Relaxed structures: AgInS2

In AgInS2, a fraction x of the S atoms was replaced by Se. Every composition used one cell of 16 atoms with 8 of these sites, and the atoms and the lattice relaxed.

AgInS2 (Pna21), relaxed in HSE06 (VASP):
{"group": "Pna2_1", "cell": {"a": 7.067, "b": 8.327, "c": 6.746}, "sites": [["Ag", "4a", 0.0877, 0.1239, 0.0052], ["In", "4a", 0.0761, 0.626, 0.0018], ["S", "4a", 0.0711, 0.62, 0.3692], ["S", "4a", 0.0911, 0.1303, 0.3868]]}

Ag4In4Se3S5 (P1), relaxed in PBEsol (VASP):
16
Lattice="7.1053 0.0159 -0.0037 0.0187 8.3037 -0.017 -0.0035 -0.0138 6.7988" pbc="T T T"
In 4.143 7.266 0.006
Ag 0.479 1.019 0.106
Ag 4.347 3.077 0.124
S 4.112 7.293 2.502
S 0.608 1.033 2.598
S 4.201 3.064 2.597
Se 0.534 5.239 2.552
Ag 3.046 5.175 3.301
In 2.98 1.032 3.369
In 6.548 3.079 3.42
Ag 6.413 7.401 3.478
S 6.603 3.115 5.909
Se 2.994 5.11 5.927
Se 2.942 1.076 5.966
S 6.481 7.274 5.974
In 0.533 5.192 6.749

Ag4In4Se3S5 (P1), relaxed in r2SCAN (VASP):
16
Lattice="7.1499 0.0207 -0.0027 0.0241 8.4211 -0.0248 -0.0025 -0.0203 6.8668" pbc="T T T"
In 4.166 7.369 0.001
Ag 0.469 1.033 0.098
Ag 4.369 3.118 0.129
Se 0.517 5.283 2.55
S 4.123 7.424 2.498
S 0.632 1.08 2.64
S 4.244 3.076 2.647
Ag 3.074 5.25 3.328
In 3.007 1.047 3.405
In 6.598 3.128 3.454
Ag 6.472 7.516 3.508
S 6.663 3.189 5.943
Se 2.984 1.057 6.003
Se 3.004 5.205 6.004
S 6.513 7.34 6.05
In 0.538 5.256 6.814

Ag4In4Se5S3 (P1), relaxed in PBEsol (VASP):
16
Lattice="7.2123 0.0141 -0.0039 0.0165 8.3908 -0.0212 -0.0037 -0.0172 6.8589" pbc="T T T"
In 4.209 7.339 0.033
S 4.186 7.375 2.529
Se 0.588 0.948 2.589
Se 4.236 3.188 2.581
Se 0.552 5.294 2.581
In 3.057 1.025 3.41
Ag 3.022 5.369 3.42
In 6.68 3.128 3.458
Ag 6.436 7.335 3.59
Se 3.026 1.062 6.017
S 6.738 3.159 5.956
Se 3.016 5.19 6.018
S 6.559 7.311 6.065
Ag 0.518 1.001 6.821
Ag 4.431 3.102 6.841
In 0.54 5.24 6.837

Ag4In4Se5S3 (P1), relaxed in r2SCAN (VASP):
16
Lattice="7.2581 0.0189 -0.0043 0.022 8.5047 -0.0284 -0.0041 -0.0232 6.9262" pbc="T T T"
Ag 4.464 3.156 -0.011
In 4.233 7.438 0.024
S 4.199 7.505 2.521
Se 0.605 0.989 2.634
Se 4.272 3.205 2.631
Se 0.537 5.332 2.576
In 3.081 1.039 3.441
In 6.727 3.175 3.487
Ag 3.048 5.451 3.452
Ag 6.489 7.435 3.622
S 6.802 3.234 5.986
Se 3.07 1.042 6.05
Se 3.026 5.282 6.095
S 6.592 7.378 6.142
Ag 0.514 1.013 6.886
In 0.546 5.305 6.899

Ag2In2Se3S (Pc), relaxed in PBEsol (VASP):
{"group": "Pc", "cell": {"a": 6.888, "b": 7.266, "c": 10.863, "beta": 129.04}, "sites": [["Ag", "2a", 0.6327, 0.1365, 0.6298], ["Ag", "2a", 0.8676, 0.3321, 0.3637], ["In", "2a", 0.1364, 0.1749, 0.128], ["In", "2a", 0.3774, 0.3266, 0.8777], ["S", "2a", 0.4939, 0.1801, 0.1227], ["Se", "2a", 0.0022, 0.1621, 0.6217], ["Se", "2a", 0.2655, 0.3324, 0.3842], ["Se", "2a", 0.7504, 0.3278, 0.8722]]}

Ag2In2Se3S (Pc), relaxed in r2SCAN (VASP):
{"group": "Pc", "cell": {"a": 6.954, "b": 7.315, "c": 10.983, "beta": 128.89}, "sites": [["Ag", "2a", 0.6345, 0.1364, 0.6308], ["Ag", "2a", 0.8674, 0.3311, 0.3629], ["In", "2a", 0.1356, 0.1757, 0.128], ["In", "2a", 0.3769, 0.3262, 0.8774], ["S", "2a", 0.4863, 0.1831, 0.119], ["Se", "2a", 0.009, 0.1605, 0.625], ["Se", "2a", 0.2658, 0.3342, 0.3811], ["Se", "2a", 0.7505, 0.3252, 0.8758]]}

AgInSe2 (Pna21), relaxed in HSE06 (VASP):
{"group": "Pna2_1", "cell": {"a": 7.391, "b": 8.688, "c": 7.054}, "sites": [["Ag", "4a", 0.0903, 0.1234, 0.0054], ["In", "4a", 0.0761, 0.6261, 0.0016], ["Se", "4a", 0.0719, 0.623, 0.3716], ["Se", "4a", 0.0893, 0.1274, 0.3843]]}

AgInSe2 (Pna21), relaxed in PBEsol (VASP):
{"group": "Pna2_1", "cell": {"a": 7.323, "b": 8.545, "c": 6.987}, "sites": [["Ag", "4a", 0.0926, 0.1232, 0.0065], ["In", "4a", 0.0778, 0.6259, 0.0015], ["Se", "4a", 0.0751, 0.6285, 0.3758], ["Se", "4a", 0.0852, 0.122, 0.3793]]}

AgInSe2 (Pna21), relaxed in r2SCAN (VASP):
{"group": "Pna2_1", "cell": {"a": 7.374, "b": 8.651, "c": 7.049}, "sites": [["Ag", "4a", 0.0917, 0.123, 0.0064], ["In", "4a", 0.0767, 0.6259, 0.0016], ["Se", "4a", 0.0723, 0.6251, 0.3725], ["Se", "4a", 0.0878, 0.1256, 0.3825]]}
